Computed properties of Ba2MgSbO6 (Fm-3m)

The starting structure is a calculated one from the Open Quantum Materials Database.

How was it computed?
We optimised the atoms and lattice with plane-wave r2SCAN, keeping the symmetry. We then ran the hybrid HSE06 on the result. For comparison we relaxed it with PBEsol and the machine-learned potential SevenNet-0.

Computing times, on virtual CPUs of a shared AMD EPYC server
Method | k-points | One run
r2SCAN | 7×7×7 | 24 s on 1 CPU
PBEsol | 7×7×7 | 19 s on 1 CPU
r2SCAN+D3(BJ) | 7×7×7 | 13 s on 1 CPU
HSE06 | 7×7×7 | 27 s on 6 CPUs
SevenNet-0 | n/a | under 1 s on 1 CPU
One run is the wall time to compute the 10-atom cell from scratch, at fixed geometry with those k-points, plus any analysis of its bands, orbitals and charges, which differs between methods.

HSE06 tends to make a metal's bands too wide and its moments too large, so a GGA is often nearer to measurement. The density of states is a broadened average over interpolated bands, and can be 20% or more from the value at the Fermi level itself.

Where are the atoms?
The crystal is cubic, Fm-3m (No. 225), with a = 8.194 Å. Its sites are O 24e (0, 0, 0.257); Mg 4a (0, 0, 0); Sb 4b (0, 0, 1/2); Ba 8c (1/4, 1/4, 1/4).

What does the calculation predict?
Property | r2SCAN | HSE06 | PBEsol | SevenNet-0
Formation energy (eV/atom) | −2.464 | n/a | −2.321 | −2.285
Volume per atom (Å³) | 13.75 | n/a | 13.58 | 14.24
Bulk modulus (GPa) | n/a | n/a | 120 | 104
Density of states at E_F (states/eV per atom) | 0.77 | 0.64 | 0.76 | n/a
Shear modulus (GPa) | n/a | n/a | 63 | 50
Debye temperature from elasticity (K) | n/a | n/a | 440 | 394
Highest phonon at Γ (cm⁻¹) | n/a | n/a | 682 | 631

It has no band gap in r2SCAN, and the states at the Fermi level are mainly O p. It has none in HSE06 either.

What is known of its stability?
At 0 K, r2SCAN finds no imaginary vibration in a supercell of 80 atoms.